TiMoTe4 (P2/m)

This crystal was built from TiPtTe4 (P2/m; itself made from PtSe2 by substitution) by replacing Pt by Mo.

Method
We optimised the atoms and lattice with plane-wave rev-vdW-DF2 in VASP, keeping the symmetry. We then ran SCAN (VASP) on the result.

Computing times, on virtual CPUs of a shared server
Method | k-points | One run
rev-vdW-DF2 (VASP) | 7×10×6 | 1.7 min on 8 CPUs
SCAN (VASP) | 7×10×6 | 4.4 min on 4 CPUs
One run is the wall time to compute the 6-atom cell from scratch, at fixed geometry with those k-points, plus any analysis of its bands, orbitals and charges, which differs between methods.

The cell's proportions changed by 23% as it relaxed. A machine-learned potential finds that this structure, once disturbed, distorts and gains at least 30 meV per atom. The density of states is a broadened average over interpolated bands, and can be 20% or more from the value at the Fermi level itself.

Structure
data_TiMoTe4
_symmetry_space_group_name_H-M 'P2/m'
_symmetry_Int_Tables_number 10
_cell_length_a 6.317
_cell_length_b 3.647
_cell_length_c 6.644
_cell_angle_alpha 90
_cell_angle_beta 90.35
_cell_angle_gamma 90
loop_
_atom_site_label
_atom_site_fract_x
_atom_site_fract_y
_atom_site_fract_z
Ti1 0 0 0
Te1 0.1672 0.5 0.2672
Te2 0.668 0 0.2665
Mo1 0.5 0.5 0

Properties
Formation energy (eV/atom): rev-vdW-DF2 gives −0.382
Volume per atom (Å³): rev-vdW-DF2 gives 25.51
Density of states at E_F (states/eV per atom): rev-vdW-DF2 gives 0.76, SCAN gives 0.66

It has no band gap in rev-vdW-DF2, and the states at the Fermi level are mainly Mo d, Ti d and Te p.